Relaxed structures: Co2B2O5

In Co2B2O5, one O atom in 20 (site 5 of 5) was replaced by N or F. All runs used one cell of 36 atoms, in which the atoms and the lattice relaxed.

Co2B2O5 (P-1), spin-polarized, relaxed in HSE06:
{"group": "P-1", "cell": {"a": 3.185, "b": 6.164, "c": 9.25, "alpha": 104.56, "beta": 90.88, "gamma": 91.68}, "sites": [["B", "2i", 0.1611, 0.1177, 0.8301], ["B", "2i", 0.2004, 0.6823, 0.3538], ["Co", "2i", 0.2305, 0.2171, 0.3599], ["Co", "2i", 0.263, 0.628, 0.8992], ["O", "2i", 0.0691, 0.8616, 0.2978], ["O", "2i", 0.2372, 0.3013, 0.9453], ["O", "2i", 0.2419, 0.4774, 0.2566], ["O", "2i", 0.2681, 0.7222, 0.5018], ["O", "2i", 0.2764, 0.9053, 0.8174]]}

Co2B2O5 (P-1), spin-polarized, relaxed in PBEsol:
{"group": "P-1", "cell": {"a": 3.133, "b": 6.15, "c": 8.931, "alpha": 77.45, "beta": 89.83, "gamma": 88.64}, "sites": [["B", "2i", 0.1566, 0.8969, 0.8315], ["B", "2i", 0.2038, 0.31, 0.3571], ["Co", "2i", 0.2356, 0.7765, 0.3525], ["Co", "2i", 0.2637, 0.3946, 0.908], ["O", "2i", 0.0759, 0.1249, 0.3006], ["O", "2i", 0.237, 0.5112, 0.256], ["O", "2i", 0.243, 0.711, 0.9438], ["O", "2i", 0.2657, 0.1103, 0.8252], ["O", "2i", 0.2793, 0.278, 0.5096]]}

Co2B2O5 (P-1), spin-polarized, relaxed in r2SCAN+rVV10:
{"group": "P-1", "cell": {"a": 3.141, "b": 6.143, "c": 9.172, "alpha": 104.14, "beta": 90.19, "gamma": 92.12}, "sites": [["B", "2i", 0.1659, 0.1167, 0.8304], ["B", "2i", 0.1997, 0.6834, 0.3549], ["Co", "2i", 0.2276, 0.2173, 0.358], ["Co", "2i", 0.2637, 0.6262, 0.8994], ["O", "2i", 0.0586, 0.8637, 0.3003], ["O", "2i", 0.2383, 0.3015, 0.9454], ["O", "2i", 0.2409, 0.4791, 0.256], ["O", "2i", 0.2755, 0.7209, 0.5035], ["O", "2i", 0.2859, 0.9047, 0.8196]]}

N substituting for O (site 5 of 5) in Co2B2O5 (P-1), 1 in 20, spin-polarized, relaxed in HSE06:
36
Lattice="6.3787 0.0271 0.0284 0.2015 -6.1489 -0.0091 -3.0857 2.2628 -8.934" pbc="T T T"
O -0.564 0.305 -8.47
O 2.59 0.307 -8.424
Co -0.601 -1.808 -8.038
Co 2.571 -1.788 -8.022
B -0.393 1.167 -7.428
B 2.786 1.18 -7.403
O -0.609 -3.708 -7.325
O 2.57 -3.693 -7.296
O 0.947 -1.527 -6.624
O 4.149 -1.506 -6.622
O 0.305 0.74 -6.272
O 3.52 0.763 -6.262
B 0.735 -0.494 -5.757
B 3.953 -0.471 -5.753
Co 0.949 -3.372 -5.715
Co 4.144 -3.351 -5.707
O -0.678 -3.31 -4.489
O 2.519 -3.345 -4.477
O 0.889 -0.591 -4.428
O 4.114 -0.571 -4.423
B -0.452 -3.403 -3.17
B 2.715 -3.413 -3.152
Co 2.482 -0.529 -3.24
Co -0.717 -0.511 -3.142
O 0.056 -4.614 -2.687
O 3.164 -4.64 -2.62
O -0.649 -2.383 -2.283
O 2.531 -2.355 -2.309
O 0.939 -0.179 -1.621
B 0.743 -5.043 -1.525
B 3.912 -4.976 -1.465
N 4.196 -0.162 -1.485
Co 0.929 -2.069 -0.898
Co 4.115 -1.892 -0.947
O 0.925 -4.178 -0.492
O 4.116 -4.043 -0.496

N substituting for O (site 5 of 5) in Co2B2O5 (P-1), 1 in 20, spin-polarized, relaxed in PBEsol (doubtful: it relaxed to a cell whose proportions differ from the given one's by over 8%):
36
Lattice="6.1568 0.0164 0.0504 0.2048 -6.3225 -0.1271 -3.0151 2.16 -8.4579" pbc="T T T"
O -0.644 0.054 -8.019
O 2.433 0.073 -8.02
Co -0.599 -2.045 -7.562
Co 2.457 -2.032 -7.555
O -0.595 -4.024 -7.173
O 2.485 -4.005 -7.173
B -0.419 0.976 -7.045
B 2.646 0.994 -7.039
O 0.91 -1.6 -6.21
O 3.981 -1.597 -6.23
Co 0.906 -3.499 -5.777
Co 3.99 -3.49 -5.757
O 0.262 0.642 -5.849
O 3.304 0.643 -5.84
B 0.748 -0.564 -5.306
B 3.767 -0.576 -5.326
O -0.668 -3.496 -4.538
O 2.418 -3.443 -4.526
O 3.974 -0.693 -4.003
O 0.983 -0.643 -3.984
B -0.431 -3.595 -3.218
B 2.613 -3.535 -3.2
O 0.072 -4.799 -2.71
O 3.071 -4.748 -2.672
Co -0.674 -0.66 -2.719
Co 2.49 -0.582 -2.734
O -0.624 -2.57 -2.317
O 2.412 -2.512 -2.297
B 0.728 -5.153 -1.516
B 3.745 -5.136 -1.482
N 3.855 -0.208 -1.465
O 0.917 -0.156 -1.393
Co 0.875 -2.131 -0.976
Co 3.954 -2.042 -0.991
O 0.915 -4.249 -0.515
O 3.983 -4.23 -0.488

N substituting for O (site 5 of 5) in Co2B2O5 (P-1), 1 in 20, spin-polarized, relaxed in r2SCAN:
36
Lattice="6.3027 0.0038 0.0337 0.2217 -6.1767 -0.0183 -3.065 2.2704 -8.8691" pbc="T T T"
O -0.569 0.288 -8.398
O 2.538 0.281 -8.37
Co -0.588 -1.817 -7.981
Co 2.527 -1.816 -7.965
B -0.4 1.161 -7.366
O -0.596 -3.733 -7.293
O 2.543 -3.731 -7.271
B 2.728 1.161 -7.35
O 0.943 -1.526 -6.561
O 4.101 -1.523 -6.583
O 0.284 0.739 -6.194
O 3.439 0.74 -6.191
Co 0.946 -3.384 -5.704
Co 4.101 -3.379 -5.704
B 0.738 -0.493 -5.681
B 3.908 -0.493 -5.701
O -0.674 -3.327 -4.491
O 2.491 -3.317 -4.476
O 0.916 -0.594 -4.352
O 4.108 -0.603 -4.374
B -0.43 -3.445 -3.177
B 2.69 -3.425 -3.153
Co -0.714 -0.565 -3.078
Co 2.498 -0.545 -3.131
O 0.087 -4.655 -2.705
O 3.155 -4.65 -2.649
O -0.617 -2.422 -2.281
O 2.497 -2.389 -2.276
O 0.895 -0.203 -1.58
B 0.738 -5.082 -1.519
B 3.876 -5.015 -1.475
N 4.105 -0.181 -1.504
Co 4.091 -1.908 -0.963
Co 0.93 -2.105 -0.878
O 0.923 -4.209 -0.494
O 4.065 -4.082 -0.496

N substituting for O (site 5 of 5) in Co2B2O5 (P-1), 1 in 20, spin-polarized, relaxed in r2SCAN+rVV10:
36
Lattice="6.2603 -0.0107 0.0464 0.2343 -6.1633 -0.0249 -3.0674 2.2621 -8.8533" pbc="T T T"
O -0.583 0.277 -8.381
O 2.502 0.263 -8.346
Co -0.598 -1.82 -7.967
Co 2.496 -1.827 -7.946
O -0.614 -3.733 -7.286
O 2.507 -3.737 -7.257
B -0.424 1.15 -7.348
B 2.683 1.142 -7.325
O 4.061 -1.533 -6.565
O 0.923 -1.53 -6.548
O 0.251 0.729 -6.171
O 3.381 0.721 -6.159
Co 0.932 -3.386 -5.698
Co 4.065 -3.387 -5.692
B 0.72 -0.5 -5.665
B 3.869 -0.507 -5.678
O -0.68 -3.321 -4.488
O 2.465 -3.312 -4.468
O 4.084 -0.619 -4.354
O 0.913 -0.603 -4.338
B -0.422 -3.441 -3.178
B 2.675 -3.425 -3.147
Co -0.708 -0.568 -3.07
Co 2.483 -0.551 -3.11
O 0.112 -4.647 -2.716
O 3.155 -4.647 -2.653
O -0.608 -2.423 -2.278
O 2.482 -2.395 -2.265
O 0.9 -0.208 -1.573
B 0.75 -5.075 -1.523
B 3.866 -5.012 -1.472
N 4.085 -0.188 -1.489
Co 4.071 -1.917 -0.955
Co 0.928 -2.106 -0.875
O 0.924 -4.203 -0.495
O 4.046 -4.076 -0.493

F substituting for O (site 5 of 5) in Co2B2O5 (P-1), 1 in 20, spin-polarized, relaxed in HSE06:
36
Lattice="6.44 0.0942 -0.0381 0.1345 -6.1619 -0.0158 -2.9956 2.2295 -8.9793" pbc="T T T"
O -0.561 0.266 -8.492
O 2.835 0.429 -8.523
Co 2.588 -1.651 -8.162
Co -0.664 -1.829 -8.057
B -0.33 1.162 -7.506
B 2.953 1.279 -7.472
O -0.626 -3.731 -7.379
O 2.664 -3.613 -7.359
O 0.933 -1.534 -6.69
O 4.216 -1.44 -6.675
O 0.477 0.782 -6.397
O 3.635 0.836 -6.296
B 0.836 -0.462 -5.876
Co 0.992 -3.372 -5.808
Co 4.203 -3.284 -5.798
B 4.052 -0.407 -5.813
O -0.637 -3.354 -4.533
O 2.562 -3.255 -4.531
O 1.033 -0.51 -4.54
O 4.238 -0.516 -4.47
Co -0.538 -0.567 -3.336
Co 2.566 -0.575 -3.347
B -0.492 -3.423 -3.198
B 2.773 -3.35 -3.214
O 3.172 -4.635 -2.716
O -0.222 -4.697 -2.631
O -0.573 -2.348 -2.365
O 2.668 -2.323 -2.334
O 0.999 -0.147 -1.708
B 0.654 -5.052 -1.556
F 4.13 -0.092 -1.573
B 3.796 -4.955 -1.543
Co 0.96 -2.043 -0.923
Co 4.256 -2.258 -0.752
O 0.901 -4.158 -0.576
O 3.97 -4.26 -0.452

F substituting for O (site 5 of 5) in Co2B2O5 (P-1), 1 in 20, spin-polarized, relaxed in PBEsol:
36
Lattice="6.2914 0.192 0.0715 0.0365 -6.2072 -0.0809 -3.0436 2.1008 -8.7412" pbc="T T T"
O -0.586 0.232 -8.285
O 2.577 0.334 -8.22
Co -0.884 -1.807 -7.914
Co 2.355 -1.706 -7.865
O -0.776 -3.768 -7.282
B -0.402 1.155 -7.292
O 2.403 -3.665 -7.232
B 2.765 1.252 -7.219
O 0.705 -1.577 -6.512
O 3.863 -1.47 -6.402
O 0.354 0.764 -6.146
O 3.487 0.857 -6.053
Co 0.778 -3.41 -5.703
B 0.709 -0.503 -5.672
Co 3.931 -3.321 -5.64
B 3.848 -0.401 -5.546
O -0.85 -3.436 -4.499
O 2.267 -3.337 -4.448
O 1.022 -0.59 -4.351
O 4.148 -0.483 -4.221
B -0.601 -3.531 -3.172
Co -0.552 -0.664 -3.218
Co 2.472 -0.527 -3.157
B 2.606 -3.389 -3.149
O -0.34 -4.818 -2.635
O 2.959 -4.682 -2.622
O -0.582 -2.449 -2.322
O 2.659 -2.328 -2.284
O 0.916 -0.247 -1.564
B 0.5 -5.181 -1.531
B 3.622 -4.937 -1.448
F 4.005 -0.044 -1.285
Co 0.983 -2.204 -0.866
Co 4.168 -2.203 -0.765
O 0.732 -4.246 -0.561
O 3.858 -4.129 -0.428

F substituting for O (site 5 of 5) in Co2B2O5 (P-1), 1 in 20, spin-polarized, relaxed in r2SCAN+rVV10:
36
Lattice="6.3369 0.0682 0.021 0.1566 -6.1435 -0.0362 -3.0384 2.2029 -8.928" pbc="T T T"
O -0.605 0.249 -8.441
O 2.675 0.382 -8.438
Co 2.517 -1.698 -8.079
Co -0.696 -1.837 -8.013
O -0.711 -3.738 -7.356
B -0.409 1.143 -7.445
B 2.799 1.234 -7.388
O 2.529 -3.636 -7.304
O 0.872 -1.548 -6.647
O 4.085 -1.475 -6.602
O 0.363 0.76 -6.31
O 3.469 0.792 -6.202
Co 0.923 -3.379 -5.773
B 0.775 -0.483 -5.819
Co 4.083 -3.317 -5.746
B 3.929 -0.443 -5.733
O -0.692 -3.35 -4.521
O 2.457 -3.272 -4.485
O 1.012 -0.541 -4.487
O 4.157 -0.549 -4.395
Co -0.557 -0.582 -3.303
Co 2.507 -0.578 -3.274
B -0.511 -3.43 -3.189
B 2.719 -3.365 -3.177
O 3.151 -4.647 -2.688
O -0.21 -4.705 -2.635
O -0.589 -2.356 -2.345
O 2.64 -2.337 -2.287
O 0.994 -0.168 -1.668
B 0.661 -5.056 -1.548
B 3.775 -4.957 -1.509
F 4.081 -0.125 -1.496
Co 0.949 -2.061 -0.905
Co 4.183 -2.24 -0.763
O 0.91 -4.152 -0.577
O 3.957 -4.24 -0.429
